Relaxed structures from a DFT study of interstitial Pd in Ge (Fd-3m)

They can include metastable forms and reference structures, such as a clean host or a free molecule. Learned potentials proposed many of the starting structures, and made any amorphous part.

A periodic cell (Ge54Pd, charge +2), relaxed in r2SCAN with forces of up to 0.11 eV/Å left:
55
Lattice="8.5147 -8.5147 0 8.5147 0 8.5147 0 -8.5147 8.5147" pbc="T T T"
Ge 7.792 -6.383 2.132
Ge 4.962 -3.554 2.125
Ge 2.129 -0.725 2.134
Ge 9.237 -10.649 3.548
Ge 6.385 -7.792 3.545
Ge 3.552 -4.963 3.553
Ge 7.85 -9.181 4.944
Ge 10.699 -6.329 4.92
Ge 4.959 -6.389 4.97
Ge 2.128 -3.558 4.972
Ge 7.78 -3.551 4.955
Ge 4.962 -0.736 4.956
Ge 9.276 -7.753 6.337
Ge 9.232 -13.479 6.397
Ge 6.446 -10.585 6.363
Ge 12.059 -10.646 6.37
Ge 3.553 -7.797 6.397
Ge 6.383 -4.969 6.367
Ge 7.796 -12.067 7.797
Ge 4.96 -9.235 7.797
Ge 10.688 -9.17 7.77
Ge 2.069 -6.445 7.831
Ge 13.485 -6.388 7.825
Ge 7.858 -6.342 7.769
Ge 4.957 -3.56 7.784
Ge 10.645 -3.549 7.827
Ge 7.753 -0.765 7.858
Ge 12.033 -13.511 9.116
Ge 9.212 -10.575 9.113
Ge 6.453 -7.818 9.112
Ge 9.179 -16.365 9.25
Ge 6.386 -13.474 9.221
Ge 3.555 -10.643 9.223
Ge 12.067 -7.781 9.239
Ge 9.248 -4.966 9.239
Ge 14.845 -10.703 9.274
Ge 10.509 -11.98 10.642
Ge 7.808 -9.219 10.645
Ge 5.042 -6.519 10.639
Ge 13.475 -9.2 10.658
Ge 10.644 -6.388 10.671
Ge 7.831 -3.56 10.659
Pd 12.769 -12.772 11.358
Ge 9.197 -13.471 12.049
Ge 6.383 -10.645 12.038
Ge 12.069 -16.347 12.051
Ge 15.032 -13.567 12.065
Ge 11.984 -10.513 12.069
Ge 9.219 -7.814 12.064
Ge 13.513 -12.039 13.596
Ge 10.575 -9.215 13.597
Ge 7.816 -6.456 13.595
Ge 14.856 -16.377 14.939
Ge 12.072 -13.473 14.926
Ge 9.17 -10.69 14.94

A periodic cell (Ge54Pd, charge +4), relaxed in r2SCAN:
55
Lattice="8.5147 -8.5147 0 8.5147 0 8.5147 0 -8.5147 8.5147" pbc="T T T"
Ge 7.819 -6.396 2.138
Ge 4.963 -3.543 2.125
Ge 2.044 -0.774 2.109
Ge 6.39 -7.788 3.537
Ge 3.569 -4.964 3.534
Ge 9.187 -10.679 3.552
Ge 2.142 -3.561 4.943
Ge 4.937 -0.845 4.918
Ge 7.806 -9.217 4.951
Ge 4.978 -6.384 4.959
Ge 10.533 -6.374 4.985
Ge 7.815 -3.549 4.976
Ge 9.255 -13.458 6.378
Ge 12.038 -10.678 6.375
Ge 6.402 -10.602 6.382
Ge 3.558 -7.788 6.369
Ge 9.195 -7.823 6.386
Ge 6.386 -4.963 6.356
Ge 7.86 -12.009 7.775
Ge 4.972 -9.204 7.791
Ge 10.683 -9.197 7.781
Ge 2.148 -6.382 7.789
Ge 7.801 -6.376 7.782
Ge 4.98 -3.557 7.78
Ge 10.559 -3.521 7.877
Ge 7.806 -0.763 7.859
Ge 13.458 -6.331 7.951
Ge 9.232 -16.282 9.194
Ge 12.063 -13.464 9.182
Ge 6.486 -13.405 9.21
Ge 14.862 -10.666 9.227
Ge 3.583 -10.622 9.205
Ge 9.266 -10.605 9.2
Ge 6.401 -7.799 9.181
Ge 12.053 -7.812 9.247
Ge 9.192 -5 9.238
Ge 10.699 -12.025 10.619
Ge 7.856 -9.171 10.608
Ge 4.995 -6.364 10.575
Ge 13.502 -9.214 10.655
Ge 10.661 -6.37 10.653
Ge 7.776 -3.575 10.654
Ge 12.088 -16.344 11.881
Ge 9.254 -13.418 11.999
Ge 6.483 -10.632 11.984
Ge 14.862 -13.504 12.076
Ge 12.069 -10.608 12.054
Ge 9.258 -7.793 12.05
Ge 13.522 -11.993 13.473
Ge 10.664 -9.207 13.485
Ge 7.878 -6.341 13.455
Pd 12.87 -15.532 14.124
Ge 15.075 -16.325 14.856
Ge 12.085 -13.307 14.923
Ge 9.234 -10.626 14.861

A periodic cell (Ge54Pd), relaxed in r2SCAN with forces of up to 0.11 eV/Å left:
55
Lattice="8.5147 -8.5147 0 8.5147 0 8.5147 0 -8.5147 8.5147" pbc="T T T"
Ge 7.806 -6.376 2.129
Ge 4.977 -3.549 2.129
Ge 2.082 -0.755 2.08
Ge 6.389 -7.806 3.547
Ge 3.548 -4.966 3.549
Ge 9.222 -10.645 3.577
Ge 7.799 -9.218 4.974
Ge 4.968 -6.387 4.956
Ge 10.637 -6.388 4.956
Ge 2.135 -3.554 4.974
Ge 7.803 -3.555 4.957
Ge 4.965 -0.723 4.953
Ge 9.224 -13.482 6.394
Ge 6.388 -10.647 6.392
Ge 12.064 -10.642 6.394
Ge 3.551 -7.804 6.386
Ge 9.229 -7.804 6.393
Ge 6.385 -4.969 6.388
Ge 7.807 -12.063 7.799
Ge 4.974 -9.219 7.794
Ge 10.646 -9.224 7.798
Ge 2.137 -6.381 7.795
Ge 7.797 -6.396 7.795
Ge 13.478 -6.373 7.814
Ge 4.957 -3.559 7.798
Ge 10.594 -3.506 7.845
Ge 7.825 -0.736 7.831
Ge 9.22 -16.3 9.224
Ge 6.392 -13.476 9.229
Ge 12.062 -13.486 9.235
Ge 3.57 -10.644 9.228
Ge 9.229 -10.645 9.219
Ge 14.876 -10.642 9.226
Ge 6.391 -7.812 9.232
Ge 12.063 -7.805 9.224
Ge 9.219 -4.991 9.231
Ge 10.643 -12.062 10.631
Ge 7.812 -9.232 10.63
Ge 13.471 -9.222 10.643
Ge 4.967 -6.395 10.636
Ge 10.648 -6.396 10.642
Ge 7.84 -3.507 10.6
Ge 12.004 -16.386 12.013
Ge 14.96 -13.438 12.016
Ge 9.233 -13.477 12.065
Ge 12.064 -10.655 12.064
Ge 6.395 -10.64 12.064
Ge 9.229 -7.818 12.06
Pd 13.453 -14.883 13.488
Ge 13.487 -12.061 13.474
Ge 10.654 -9.227 13.471
Ge 7.826 -6.388 13.465
Ge 9.217 -10.636 14.886
Ge 14.945 -16.357 14.955
Ge 11.998 -13.419 14.976

A periodic cell (Ge54Pd, charge +1, net moment 1 μB), relaxed in r2SCAN:
55
Lattice="8.5147 -8.5147 0 8.5147 0 8.5147 0 -8.5147 8.5147" pbc="T T T"
Ge 7.793 -6.384 2.129
Ge 4.963 -3.552 2.123
Ge 2.129 -0.724 2.132
Ge 6.384 -7.794 3.547
Ge 9.236 -10.648 3.551
Ge 3.55 -4.966 3.556
Ge 7.851 -9.179 4.944
Ge 10.709 -6.318 4.905
Ge 4.958 -6.392 4.97
Ge 2.124 -3.56 4.971
Ge 7.784 -3.555 4.951
Ge 4.959 -0.73 4.953
Ge 9.286 -7.742 6.331
Ge 9.218 -13.487 6.393
Ge 6.457 -10.571 6.395
Ge 12.063 -10.649 6.375
Ge 3.545 -7.813 6.391
Ge 6.38 -4.964 6.374
Ge 7.81 -12.06 7.801
Ge 4.968 -9.219 7.803
Ge 10.685 -9.169 7.761
Ge 2.057 -6.46 7.799
Ge 13.48 -6.383 7.819
Ge 7.86 -6.344 7.761
Ge 4.943 -3.571 7.789
Ge 10.648 -3.553 7.82
Ge 7.743 -0.776 7.863
Ge 12.006 -13.536 9.116
Ge 9.22 -10.567 9.135
Ge 6.46 -7.805 9.136
Ge 9.178 -16.368 9.249
Ge 6.39 -13.473 9.223
Ge 3.555 -10.64 9.224
Ge 12.07 -7.787 9.241
Ge 9.244 -4.962 9.243
Ge 14.834 -10.713 9.289
Ge 10.529 -11.999 10.6
Ge 7.809 -9.217 10.638
Ge 5.028 -6.499 10.605
Ge 13.464 -9.208 10.666
Ge 10.643 -6.39 10.663
Ge 7.823 -3.57 10.67
Pd 12.77 -12.775 11.357
Ge 12.079 -16.339 12.043
Ge 9.205 -13.462 12.039
Ge 6.386 -10.642 12.045
Ge 15.014 -13.548 12.108
Ge 12.001 -10.534 12.103
Ge 9.22 -7.814 12.071
Ge 13.538 -12.011 13.594
Ge 10.569 -9.227 13.572
Ge 7.808 -6.465 13.573
Ge 14.859 -16.378 14.948
Ge 12.085 -13.461 14.92
Ge 9.169 -10.688 14.947

A periodic cell (Ge54Pd, charge +3, net moment 1 μB), relaxed in r2SCAN with forces of up to 0.12 eV/Å left:
55
Lattice="8.5147 -8.5147 0 8.5147 0 8.5147 0 -8.5147 8.5147" pbc="T T T"
Ge 7.818 -6.386 2.128
Ge 4.973 -3.543 2.119
Ge 2.053 -0.769 2.115
Ge 6.395 -7.788 3.533
Ge 3.571 -4.96 3.531
Ge 9.187 -10.681 3.555
Ge 2.145 -3.554 4.949
Ge 4.984 -0.826 4.926
Ge 7.807 -9.211 4.953
Ge 4.978 -6.382 4.952
Ge 10.544 -6.342 4.975
Ge 7.821 -3.542 4.969
Ge 9.254 -13.463 6.375
Ge 12.059 -10.664 6.368
Ge 6.402 -10.608 6.378
Ge 3.562 -7.786 6.371
Ge 9.206 -7.806 6.374
Ge 6.391 -4.962 6.351
Ge 7.858 -12.009 7.774
Ge 4.97 -9.207 7.791
Ge 10.691 -9.182 7.769
Ge 2.145 -6.381 7.791
Ge 7.797 -6.379 7.779
Ge 4.975 -3.56 7.776
Ge 13.487 -6.329 7.919
Ge 10.565 -3.516 7.897
Ge 7.813 -0.765 7.882
Ge 9.234 -16.291 9.201
Ge 12.066 -13.466 9.188
Ge 6.472 -13.415 9.202
Ge 14.861 -10.68 9.237
Ge 3.577 -10.625 9.212
Ge 9.274 -10.597 9.188
Ge 6.399 -7.798 9.186
Ge 12.071 -7.797 9.232
Ge 9.184 -5.004 9.245
Ge 10.697 -12.014 10.612
Ge 7.86 -9.17 10.605
Ge 13.498 -9.21 10.649
Ge 4.977 -6.378 10.59
Ge 10.662 -6.373 10.65
Ge 7.764 -3.585 10.669
Ge 12.06 -16.353 11.905
Ge 9.246 -13.418 11.98
Ge 6.474 -10.64 11.968
Ge 14.853 -13.522 12.089
Ge 12.074 -10.605 12.056
Ge 9.262 -7.79 12.054
Ge 13.505 -12.005 13.478
Ge 10.662 -9.207 13.489
Ge 7.863 -6.361 13.469
Pd 12.875 -15.52 14.11
Ge 15.061 -16.358 14.87
Ge 12.045 -13.315 14.918
Ge 9.232 -10.628 14.872

A periodic cell (Ge54Pd, charge +2), relaxed in r2SCAN with forces of up to 0.16 eV/Å left:
55
Lattice="8.5147 -8.5147 0 8.5147 0 8.5147 0 -8.5147 8.5147" pbc="T T T"
Ge 7.801 -6.375 2.136
Ge 4.966 -3.548 2.136
Ge 2.138 -0.71 2.133
Ge 9.259 -10.662 3.537
Ge 6.362 -7.766 3.54
Ge 3.545 -4.967 3.537
Ge 7.738 -9.287 4.918
Ge 4.958 -6.364 4.976
Ge 10.6 -6.426 4.955
Ge 2.145 -3.552 4.973
Ge 7.8 -3.543 4.976
Ge 4.968 -0.71 4.976
Ge 9.165 -7.86 6.331
Ge 9.252 -13.456 6.415
Ge 6.374 -10.656 6.428
Ge 12.059 -10.643 6.374
Ge 3.569 -7.775 6.416
Ge 6.38 -4.962 6.376
Ge 7.806 -12.069 7.834
Ge 10.587 -9.262 7.774
Ge 4.957 -9.224 7.831
Ge 2.15 -6.36 7.843
Ge 7.76 -6.438 7.772
Ge 13.488 -6.377 7.799
Ge 4.955 -3.551 7.8
Ge 10.646 -3.537 7.8
Ge 7.832 -0.678 7.834
Ge 14.898 -10.636 9.132
Ge 11.987 -7.778 9.112
Ge 9.242 -5.037 9.112
Ge 9.243 -16.297 9.244
Ge 6.376 -13.482 9.23
Ge 3.545 -10.653 9.23
Ge 9.203 -10.645 9.241
Ge 6.379 -7.825 9.239
Ge 12.081 -13.457 9.256
Ge 13.377 -9.075 10.645
Ge 7.949 -3.646 10.643
Ge 10.616 -12.062 10.656
Ge 7.798 -9.226 10.668
Ge 4.962 -6.409 10.653
Ge 10.633 -6.39 10.654
Pd 14.363 -11.173 11.508
Ge 12.06 -16.331 12.064
Ge 14.953 -13.589 12.054
Ge 9.209 -13.48 12.066
Ge 6.379 -10.646 12.072
Ge 11.95 -10.586 12.055
Ge 9.222 -7.801 12.063
Ge 13.451 -12.098 13.603
Ge 10.628 -9.183 13.566
Ge 7.844 -6.397 13.567
Ge 14.893 -16.328 14.91
Ge 12 -13.536 14.893
Ge 9.209 -10.643 14.91

A periodic cell (Ge54Pd, charge +2), relaxed in r2SCAN with forces of up to 0.24 eV/Å left:
55
Lattice="8.5147 -8.5147 0 8.5147 0 8.5147 0 -8.5147 8.5147" pbc="T T T"
Ge 7.812 -6.344 2.101
Ge 4.982 -3.514 2.1
Ge 2.104 -0.709 2.076
Ge 9.185 -10.66 3.43
Ge 6.363 -7.754 3.469
Ge 3.577 -4.961 3.474
Ge 7.703 -9.156 4.974
Ge 4.958 -6.373 4.971
Ge 10.603 -6.331 4.979
Ge 2.178 -3.621 4.983
Ge 7.789 -3.536 4.982
Ge 4.995 -0.724 4.983
Pd 10.197 -9.654 5.452
Ge 9.213 -13.48 6.374
Ge 12.207 -10.734 6.408
Ge 6.361 -10.63 6.37
Ge 3.532 -7.795 6.361
Ge 9.105 -7.643 6.395
Ge 6.37 -4.963 6.381
Ge 7.811 -12.031 7.777
Ge 4.941 -9.215 7.783
Ge 2.114 -6.388 7.787
Ge 13.486 -6.355 7.789
Ge 10.623 -3.538 7.803
Ge 7.794 -0.708 7.803
Ge 10.632 -9.211 7.885
Ge 7.719 -6.346 7.932
Ge 4.988 -3.615 7.935
Ge 9.203 -16.298 9.195
Ge 6.395 -13.446 9.189
Ge 3.543 -10.637 9.193
Ge 9.206 -10.638 9.224
Ge 14.903 -10.621 9.238
Ge 12.074 -7.77 9.196
Ge 9.226 -4.945 9.239
Ge 12.009 -13.527 9.264
Ge 6.317 -7.834 9.26
Ge 13.459 -9.215 10.64
Ge 10.631 -6.384 10.645
Ge 10.628 -12.048 10.654
Ge 7.796 -9.217 10.654
Ge 4.894 -6.438 10.709
Ge 7.736 -3.595 10.666
Ge 11.972 -16.383 12.127
Ge 14.844 -13.514 12.082
Ge 9.201 -13.445 12.054
Ge 6.394 -10.639 12.054
Ge 12.047 -10.628 12.055
Ge 9.215 -7.796 12.056
Ge 13.457 -12.048 13.482
Ge 10.626 -9.218 13.476
Ge 7.796 -6.384 13.486
Ge 14.9 -16.307 14.9
Ge 12.05 -13.458 14.896
Ge 9.214 -10.633 14.896

A periodic cell (Ge54Pd, charge +1, net moment 1 μB), relaxed in r2SCAN with forces of up to 0.19 eV/Å left:
55
Lattice="8.5147 -8.5147 0 8.5147 0 8.5147 0 -8.5147 8.5147" pbc="T T T"
Ge 7.89 -6.282 2.077
Ge 4.961 -3.52 2.102
Ge 2.135 -0.694 2.106
Ge 6.452 -7.714 3.401
Ge 9.222 -10.647 3.481
Ge 3.516 -4.944 3.482
Ge 7.85 -9.233 4.928
Ge 4.939 -6.304 4.934
Ge 2.134 -3.518 4.936
Ge 4.973 -0.684 4.938
Ge 10.647 -6.375 4.954
Ge 7.798 -3.524 4.953
Pd 5.321 -8.854 5.304
Ge 9.236 -13.445 6.357
Ge 6.466 -10.741 6.43
Ge 12.065 -10.615 6.352
Ge 9.217 -7.792 6.352
Ge 3.426 -7.692 6.418
Ge 6.381 -4.942 6.364
Ge 4.948 -9.213 7.826
Ge 10.65 -9.193 7.763
Ge 7.785 -6.386 7.764
Ge 13.485 -6.363 7.781
Ge 4.973 -3.511 7.768
Ge 10.624 -3.545 7.778
Ge 7.806 -0.681 7.78
Ge 7.895 -12.062 7.885
Ge 2.107 -6.273 7.885
Ge 9.234 -16.307 9.205
Ge 6.376 -13.452 9.204
Ge 3.525 -10.643 9.192
Ge 14.908 -10.624 9.189
Ge 6.377 -7.789 9.197
Ge 12.052 -7.774 9.185
Ge 9.2 -4.967 9.184
Ge 12.104 -13.4 9.255
Ge 9.283 -10.579 9.253
Ge 7.793 -9.197 10.627
Ge 13.507 -9.172 10.581
Ge 4.976 -6.371 10.63
Ge 10.616 -6.381 10.605
Ge 7.787 -3.549 10.603
Ge 10.713 -11.971 10.694
Ge 12.062 -16.3 12.04
Ge 14.904 -13.473 12.046
Ge 6.384 -10.627 12.041
Ge 9.203 -7.781 12.041
Ge 9.272 -13.415 12.065
Ge 12.147 -10.536 12.119
Ge 13.516 -12.07 13.499
Ge 10.61 -9.171 13.489
Ge 7.808 -6.36 13.471
Ge 14.901 -16.296 14.879
Ge 12.054 -13.471 14.884
Ge 9.213 -10.627 14.886

A periodic cell (Ge54Pd, charge +1, net moment 1 μB), relaxed in r2SCAN:
55
Lattice="8.5147 -8.5147 0 8.5147 0 8.5147 0 -8.5147 8.5147" pbc="T T T"
Ge 7.793 -6.392 2.129
Ge 4.943 -3.536 2.129
Ge 2.111 -0.707 2.121
Ge 9.211 -10.638 3.549
Ge 6.383 -7.8 3.549
Ge 3.538 -4.948 3.549
Ge 10.623 -6.396 4.949
Ge 7.822 -3.508 4.929
Ge 4.937 -0.709 4.948
Ge 7.784 -9.231 4.966
Ge 4.978 -6.356 4.95
Ge 2.105 -3.547 4.964
Ge 9.212 -13.48 6.393
Ge 6.363 -10.639 6.392
Ge 12.048 -10.641 6.366
Ge 3.573 -7.759 6.382
Ge 9.202 -7.796 6.366
Ge 6.405 -4.925 6.351
Ge 7.711 -12.133 7.792
Ge 4.954 -9.211 7.801
Ge 10.601 -9.242 7.764
Ge 2.119 -6.379 7.801
Ge 7.813 -6.346 7.774
Ge 4.983 -3.517 7.772
Ge 10.627 -3.538 7.815
Ge 7.796 -0.709 7.814
Ge 13.404 -6.449 7.866
Ge 9.144 -10.695 9.098
Ge 9.217 -16.312 9.221
Ge 6.323 -13.522 9.248
Ge 12.091 -13.472 9.164
Ge 3.537 -10.63 9.22
Ge 14.905 -10.643 9.227
Ge 6.372 -7.751 9.167
Ge 9.208 -4.944 9.228
Ge 11.97 -7.878 9.292
Ge 10.661 -12.143 10.621
Ge 7.706 -9.173 10.627
Ge 4.953 -6.374 10.637
Ge 13.497 -9.246 10.665
Ge 10.608 -6.348 10.663
Ge 7.788 -3.547 10.657
Pd 10.142 -9.719 11.128
Ge 12.047 -16.313 12.045
Ge 6.361 -10.628 12.049
Ge 9.215 -13.488 12.051
Ge 14.881 -13.487 12.067
Ge 12.176 -10.718 12.111
Ge 9.146 -7.675 12.114
Ge 13.478 -12.14 13.578
Ge 10.657 -9.197 13.566
Ge 7.716 -6.371 13.577
Ge 14.833 -16.355 14.943
Ge 12.008 -13.535 14.947
Ge 9.217 -10.634 14.909

A periodic cell (Ge54Pd), relaxed in r2SCAN with forces of up to 0.17 eV/Å left:
55
Lattice="8.5147 -8.5147 0 8.5147 0 8.5147 0 -8.5147 8.5147" pbc="T T T"
Ge 7.821 -6.37 2.11
Ge 4.988 -3.547 2.111
Ge 2.146 -0.702 2.114
Ge 9.245 -10.63 3.547
Ge 3.564 -4.964 3.534
Ge 6.444 -7.72 3.62
Ge 2.143 -3.551 4.936
Ge 4.987 -0.706 4.942
Ge 7.822 -9.218 4.965
Ge 10.668 -6.377 4.964
Ge 4.973 -6.336 4.998
Ge 7.788 -3.528 4.992
Ge 12.031 -10.599 6.343
Ge 9.247 -13.496 6.359
Ge 6.404 -10.65 6.374
Ge 3.564 -7.813 6.376
Ge 9.164 -7.714 6.362
Ge 6.337 -4.886 6.446
Ge 10.572 -9.152 7.677
Ge 7.819 -12.088 7.761
Ge 4.986 -9.229 7.784
Ge 2.144 -6.398 7.777
Ge 13.523 -6.375 7.757
Ge 7.772 -6.325 7.822
Ge 10.671 -3.539 7.782
Ge 7.841 -0.697 7.774
Ge 4.911 -3.46 7.866
Ge 9.241 -16.312 9.221
Ge 6.402 -13.479 9.205
Ge 12.055 -13.526 9.243
Ge 9.192 -10.676 9.208
Ge 3.568 -10.638 9.22
Ge 14.971 -10.597 9.249
Ge 6.403 -7.817 9.218
Ge 12.11 -7.746 9.198
Ge 9.26 -4.952 9.221
Pd 11.72 -10.252 9.568
Ge 7.825 -9.237 10.617
Ge 4.993 -6.404 10.63
Ge 10.676 -6.382 10.616
Ge 7.845 -3.543 10.632
Ge 10.599 -12.176 10.688
Ge 13.631 -9.129 10.685
Ge 14.944 -13.498 12.038
Ge 9.27 -7.826 12.027
Ge 12.076 -16.316 12.06
Ge 9.18 -13.505 12.129
Ge 12.114 -10.653 12.082
Ge 6.403 -10.636 12.051
Ge 13.532 -12.082 13.449
Ge 7.85 -6.41 13.437
Ge 10.684 -9.235 13.453
Ge 14.933 -16.319 14.873
Ge 12.096 -13.465 14.884
Ge 9.259 -10.628 14.888

A periodic cell (Ge54Pd), relaxed in r2SCAN:
55
Lattice="8.5147 -8.5147 0 8.5147 0 8.5147 0 -8.5147 8.5147" pbc="T T T"
Ge 7.813 -6.42 2.129
Ge 4.979 -3.572 2.143
Ge 2.099 -0.816 2.055
Ge 9.236 -10.683 3.563
Ge 6.395 -7.832 3.56
Ge 3.552 -4.986 3.567
Ge 10.607 -6.455 4.945
Ge 7.813 -9.256 4.966
Ge 4.972 -6.41 4.97
Ge 2.138 -3.569 4.988
Ge 7.803 -3.585 4.967
Ge 4.946 -0.804 4.999
Ge 9.241 -13.47 6.441
Ge 6.395 -10.655 6.41
Ge 12.042 -10.673 6.442
Ge 3.554 -7.82 6.406
Ge 9.213 -7.838 6.411
Ge 6.385 -4.993 6.405
Ge 10.711 -3.641 7.746
Ge 7.805 -12.065 7.837
Ge 4.976 -9.239 7.809
Ge 10.632 -9.24 7.836
Ge 2.138 -6.4 7.82
Ge 7.796 -6.421 7.811
Ge 13.531 -6.445 7.846
Ge 4.963 -3.58 7.82
Ge 7.882 -0.811 7.82
Ge 9.232 -16.349 9.224
Ge 3.571 -10.713 9.193
Ge 14.906 -10.671 9.228
Ge 6.372 -7.817 9.241
Ge 9.267 -5.01 9.195
Ge 6.395 -13.501 9.255
Ge 12.035 -13.471 9.252
Ge 9.203 -10.635 9.274
Ge 12.069 -7.827 9.252
Ge 13.494 -9.249 10.646
Ge 4.934 -6.396 10.595
Ge 7.878 -3.548 10.575
Ge 10.625 -12.063 10.673
Ge 7.782 -9.218 10.684
Ge 10.652 -6.411 10.654
Ge 11.935 -16.44 12.021
Ge 14.978 -13.386 12.018
Ge 9.216 -13.513 12.076
Ge 6.382 -10.674 12.092
Ge 12.069 -10.651 12.08
Ge 9.236 -7.81 12.09
Pd 13.922 -15.383 13.028
Ge 13.518 -12.051 13.467
Ge 10.655 -9.235 13.485
Ge 7.881 -6.364 13.504
Ge 12.137 -13.585 14.846
Ge 9.278 -10.718 14.883
Ge 14.987 -16.398 15.025

A periodic cell (Ge128Pd, charge +2), relaxed in r2SCAN:
129
Lattice="11.353 -11.353 0 11.353 0 11.353 0 -11.353 11.353" pbc="T T T"
Ge 10.645 -9.222 2.133
Ge 7.805 -6.386 2.134
Ge 4.969 -3.545 2.133
Ge 2.116 -0.722 2.134
Ge 9.225 -10.641 3.545
Ge 3.55 -4.966 3.545
Ge 12.052 -13.492 3.551
Ge 6.386 -7.805 3.551
Ge 10.646 -12.056 4.967
Ge 7.806 -9.224 4.969
Ge 13.461 -9.225 4.972
Ge 4.968 -6.385 4.969
Ge 10.639 -6.384 4.967
Ge 7.806 -3.551 4.966
Ge 2.134 -3.546 4.967
Ge 4.964 -0.728 4.972
Ge 12.082 -16.319 6.383
Ge 9.226 -13.461 6.381
Ge 14.898 -13.488 6.387
Ge 6.385 -10.64 6.387
Ge 12.057 -10.645 6.387
Ge 3.552 -7.805 6.387
Ge 9.224 -7.806 6.385
Ge 6.386 -4.967 6.385
Ge 10.669 -14.874 7.782
Ge 7.8 -12.058 7.808
Ge 13.492 -12.052 7.803
Ge 4.967 -9.224 7.808
Ge 10.641 -9.224 7.809
Ge 16.348 -9.194 7.778
Ge 2.134 -6.39 7.809
Ge 7.806 -6.385 7.803
Ge 13.456 -6.39 7.811
Ge 4.967 -3.55 7.809
Ge 10.643 -3.548 7.801
Ge 7.801 -0.735 7.81
Ge 12.076 -19.151 9.241
Ge 9.273 -16.271 9.222
Ge 14.899 -16.321 9.222
Ge 6.393 -13.468 9.241
Ge 12.075 -13.468 9.22
Ge 17.736 -13.487 9.228
Ge 3.547 -10.644 9.22
Ge 9.223 -10.645 9.221
Ge 14.922 -10.622 9.196
Ge 6.386 -7.805 9.219
Ge 12.057 -7.808 9.229
Ge 9.224 -4.966 9.217
Ge 13.484 -14.898 10.642
Ge 10.646 -12.059 10.643
Ge 16.326 -12.046 10.632
Ge 7.801 -9.225 10.641
Ge 13.499 -9.219 10.632
Ge 4.966 -6.391 10.642
Ge 10.645 -6.382 10.638
Ge 7.808 -3.547 10.639
Ge 10.646 -17.737 10.651
Ge 7.805 -14.898 10.651
Ge 4.959 -12.056 10.653
Ge 2.134 -9.232 10.653
Ge 19.159 -9.231 10.67
Ge 16.313 -6.385 10.672
Ge 13.462 -3.548 10.667
Ge 10.643 -0.73 10.667
Ge 17.738 -16.314 12.037
Ge 14.902 -13.461 12.039
Ge 12.082 -10.642 12.04
Ge 9.231 -7.805 12.036
Ge 12.059 -21.998 12.064
Ge 9.226 -19.153 12.065
Ge 14.898 -19.159 12.055
Ge 6.39 -16.318 12.065
Ge 12.057 -16.312 12.054
Ge 3.546 -13.484 12.065
Ge 9.232 -13.488 12.053
Ge 20.572 -13.498 12.076
Ge 6.385 -10.645 12.056
Ge 17.736 -10.644 12.069
Ge 14.899 -7.808 12.069
Ge 12.046 -4.971 12.075
Ge 13.468 -17.746 13.465
Ge 10.644 -14.9 13.487
Ge 16.347 -14.865 13.455
Ge 7.798 -12.075 13.465
Ge 13.488 -12.056 13.485
Ge 19.162 -12.057 13.479
Ge 4.918 -9.271 13.485
Ge 10.678 -9.198 13.456
Ge 16.32 -9.225 13.49
Ge 7.805 -6.386 13.453
Ge 13.487 -6.382 13.479
Ge 10.622 -3.569 13.511
Ge 17.716 -19.181 14.785
Ge 14.875 -16.269 14.808
Ge 9.274 -10.668 14.809
Ge 14.874 -22.021 14.925
Ge 12.057 -19.152 14.898
Ge 9.224 -16.32 14.898
Ge 20.549 -16.349 14.929
Ge 6.391 -13.485 14.899
Ge 12.065 -13.478 14.89
Ge 17.744 -13.456 14.896
Ge 14.901 -10.643 14.906
Ge 12.087 -7.801 14.896
Ge 16.183 -17.661 16.317
Ge 13.484 -14.899 16.323
Ge 19.153 -14.867 16.325
Ge 10.645 -12.059 16.324
Ge 16.319 -12.06 16.329
Ge 7.879 -9.359 16.315
Ge 13.485 -9.225 16.329
Ge 10.677 -6.392 16.326
Pd 18.444 -18.449 17.036
Ge 17.743 -22.03 17.735
Ge 14.866 -19.151 17.735
Ge 20.711 -19.235 17.743
Ge 12.059 -16.318 17.731
Ge 17.663 -16.183 17.745
Ge 9.226 -13.484 17.73
Ge 14.899 -13.485 17.736
Ge 12.06 -10.644 17.736
Ge 13.478 -12.066 19.17
Ge 19.181 -17.716 19.279
Ge 16.269 -14.875 19.251
Ge 10.668 -9.274 19.25
Ge 20.551 -22.032 20.604
Ge 17.738 -19.158 20.609
Ge 14.866 -16.346 20.604
Ge 12.056 -13.488 20.575
